Trigonal NaLiP2F12 from first principles

NaLiP2F12 was modelled from NaLiAs2F12 (R-3m; itself made from NaPF6 by substitution) by replacing As by P.

How was it computed?
Structure relaxed by PBE in the program VASP. Relaxed separately: the machine-learned potential SevenNet-0.

Computing times, on virtual CPUs of a shared server
Method | k-points | One run
PBE (VASP) | 5×5×5 | 4.3 min on 1 CPU
SevenNet-0 | n/a | under 1 s on 1 CPU
One run is the wall time to compute the 16-atom cell from scratch, at fixed geometry with those k-points, plus any analysis of its bands, orbitals and charges, which differs between methods.

The formation energy's elemental references include orthorhombic P.

What does the calculation predict?
Band gap (eV): PBE gives 7.12
Formation energy (eV/atom): PBE gives −2.714, SevenNet-0 gives −2.684
Volume per atom (Å³): PBE gives 13.95, SevenNet-0 gives 13.80
Harmonic-mean electron mass (m_e): PBE gives 0.735

In PBE the gap is direct; the valence edge is mainly F p; the conduction edge is mainly P s, F s and F p.

What is known of its stability?
At 0 K, SevenNet-0 finds it unstable, with imaginary vibration at the zone centre (down to 44i cm⁻¹).

Where are the atoms?
Trigonal, R-3m (No. 166, hexagonal axes), with a = 5.354 Å, c = 26.971 Å
Li 3a (0, 0, 0)
F 18h (0.3780, 0.1890, 0.0425), 18h (0.1437, 0.2873, 0.2209)
Na 3b (0, 0, 1/2)
P 6c (0, 0, 0.2560)

Na has 6 F at 2.29 Å; Li has 6 F at 2.09 Å; P has 6 F at 1.63 to 1.64 Å.